Cs2CuBiI6 (P4/mmm)

The starting structure is that of CsPbI3 (Pm-3m), with Pb replaced by equal parts of Cu and Bi in one ordered arrangement.

Method
VASP relaxed the cell in PBEsol, with PBE PAW potentials (Cu, I, Cs_sv, Bi_d), a 500 eV cutoff, Gaussian smearing of 0.1 eV. A copy was also relaxed with the machine-learned potential PET-MAD-S 1.6.

Computing times, on virtual CPUs of a shared server
Method | k-points | One run
PBEsol (VASP) | 6×6×3 | 5.6 min on 2 CPUs
PET-MAD-S 1.6 | n/a | under 1 s on 1 CPU
One run is the wall time to compute the 10-atom cell from scratch, at fixed geometry with those k-points, plus any analysis of its bands, orbitals and charges, which differs between methods.

A machine-learned potential finds that this structure, once disturbed, distorts and gains at least 70 meV per atom. The density of states is a broadened average over interpolated bands, and can be 20% or more from the value at the Fermi level itself. The orbitals' densities at the program's own Fermi level add up to more than the PBEsol density of states. Two such values in three are over 10% too low, and some by half. The formation energy's elemental references include the I2 molecule.

Structure
data_Cs2CuBiI6
_symmetry_space_group_name_H-M 'P4/mmm'
_symmetry_Int_Tables_number 123
_cell_length_a 5.985
_cell_length_b 5.985
_cell_length_c 11.486
_cell_angle_alpha 90
_cell_angle_beta 90
_cell_angle_gamma 90
loop_
_atom_site_label
_atom_site_fract_x
_atom_site_fract_y
_atom_site_fract_z
Cu1 0 0 0
I1 0 0.5 0
I2 0 0 0.2334
I3 0 0.5 0.5
Cs1 0.5 0.5 0.2147
Bi1 0 0 0.5

Properties
Property | Method and value
Formation energy (eV/atom) | PBEsol gives −0.937, PET-MAD-S 1.6 gives −1.045
Volume per atom (Å³) | PBEsol gives 41.15, PET-MAD-S 1.6 gives 42.88
Bulk modulus (GPa) | PET-MAD-S 1.6 gives 20
Density of states at E_F (states/eV per atom) | PBEsol gives 0.20

It has no band gap in PBEsol, and the states at the Fermi level are mainly I p, Cu d and Bi p. With 7×7×4 k-points in place of 6×6×3, PBEsol gives a density of states at E_F of 0.28 states/eV per atom.

Stability
At 0 K, PET-MAD-S 1.6 finds it unstable, with imaginary vibration at the zone centre (down to 86i cm⁻¹).